Crystal record: MnRuNiAl (F-43m)

The starting structure is a calculated one from the Open Quantum Materials Database.

Our DFT code relaxed the cell in r2SCAN, with our DFT code's soft PAW datasets, plane waves to 500 eV, Gaussian smearing of 0.1 eV. That geometry also served for the hybrid HSE06 (our DFT code). A copy was also relaxed with PBEsol (our DFT code) and the machine-learned potential MACE-MPA-0.

Computing times, on virtual CPUs of a shared AMD EPYC server
Method | k-points | One run
r2SCAN (our DFT code) | 11×11×11 | 52 s on 1 CPU
r2SCAN (VASP) | 11×11×11 | not given
PBEsol (our DFT code) | 11×11×11 | 38 s on 1 CPU
r2SCAN (our DFT code, second run) | 11×11×11 | 42 s on 1 CPU
HSE06 (our DFT code) | 10×10×10 | 64 s on 8 CPUs
MACE-MPA-0 | n/a | under 1 s on 1 CPU
PBEsol+DMFT (w2dynamics) | 10×10×10 | not given
One run is the wall time to compute the 4-atom cell from scratch, at fixed geometry with those k-points, plus any analysis of its bands, orbitals and charges, which differs between methods. DMFT's k-points and times are for primitive cells, which can have fewer atoms, and one run covers its bands and all the iterations of its loop.

r2SCAN tends to overstate a metal's moments. The formation energy's elemental references include antiferromagnetic fcc Mn. HSE06 tends to make a metal's bands too wide and its moments too large, so a GGA is often nearer to measurement. The density of states is a broadened average over interpolated bands, and can be 20% or more from the value at the Fermi level itself. Bulk MnRuNiAl was computed with parallel spins. At its relaxed geometry under PBEsol, one antiparallel start ends within 15 meV per magnetic atom, so the true order is left open.

Property | Method and value
Formation energy (eV/atom) | r2SCAN gives −0.492, PBEsol gives −0.320, MACE-MPA-0 gives −0.379
Spin moment per atom (μB) | r2SCAN gives 1.02, HSE06 gives 1.08, PBEsol gives 0.99
Volume per atom (Å³) | r2SCAN gives 12.68, PBEsol gives 12.41, MACE-MPA-0 gives 12.98
Bulk modulus (GPa) | PBEsol gives 205, MACE-MPA-0 gives 183
Density of states at E_F (states/eV per atom) | r2SCAN gives 0.39, HSE06 gives 0.32, PBEsol gives 0.67
Shear modulus (GPa) | PBEsol gives 98, MACE-MPA-0 gives 73
Debye temperature from elasticity (K) | PBEsol gives 500, MACE-MPA-0 gives 436

It has no band gap in r2SCAN, and the states at the Fermi level are mainly Ru d and Mn d. It has none in HSE06 either. Dynamical mean-field theory (PBEsol+DMFT in w2dynamics; U = 6 eV and J = 0.76 eV on Mn d; U = 8.5 eV and J = 0.93 eV on Ni d; U = 4.7 eV and J = 0.62 eV on Ru d) describes the paramagnet at 600 K. Such results depend on U and J. The paramagnet is a bad metal, in which d electrons of Mn scatter too strongly to form quasiparticles, so it has no mass enhancement. It has unscreened d moments of up to 3.4 μB.

At 0 K, PBEsol finds no imaginary vibration at the zone centre.

Cubic, F-43m (No. 216), with a = 5.875 Å
Al 4b (0, 0, 1/2)
Mn 4a (0, 0, 0)
Ni 4c (1/4, 1/4, 1/4)
Ru 4d (1/4, 1/4, 3/4)